Pt2TeS3 (P-3m1)

This crystal was modelled from PtS2 (P-3m1) by replacing 25% of the S by Te in an ordered pattern.

Structure relaxed by r2SCAN+D3(BJ) in our DFT code. Relaxed separately: rVV10 (VASP).

Computing times, on virtual CPUs of a shared Intel Xeon (Granite Rapids) server
Method | k-points | One run
r2SCAN+D3(BJ) (our DFT code) | 7×5×5 | 2.3 min on 1 CPU
r2SCAN+D3(BJ) (VASP) | 7×5×5 | not given
rVV10 (VASP) | 7×5×5 | not given
r2SCAN+D3(BJ)-ATM+SOC (our DFT code) | 7×5×5 | 7.8 min on 2 CPUs
One run is the wall time to compute the 12-atom cell from scratch, at fixed geometry with those k-points, plus any analysis of its bands, orbitals and charges, which differs between methods.

Spin-orbit coupling is left out of the properties listed below, though the crystal holds Pt and Te. The formation energy's elemental references include the S8 molecule. The density of states is a broadened average over interpolated bands, and can be 20% or more from the value at the Fermi level itself.

The crystal is trigonal, P-3m1 (No. 164), with a = 7.273 Å, c = 5.466 Å. Its sites are S 6i (0.1683, 0.3366, 0.210); Te 2d (2/3, 1/3, 0.305); Pt 3e (0, 1/2, 0), 1a (0, 0, 0).

Property | r2SCAN+D3(BJ) | rVV10
Band gap (eV) | 0.28 | 0.00
Formation energy (eV/atom) | −0.468 | −0.415
Volume per atom (Å³) | 20.87 | 21.62
Density of states within 0.4 eV of E_F (states/eV per atom) | n/a | 0.23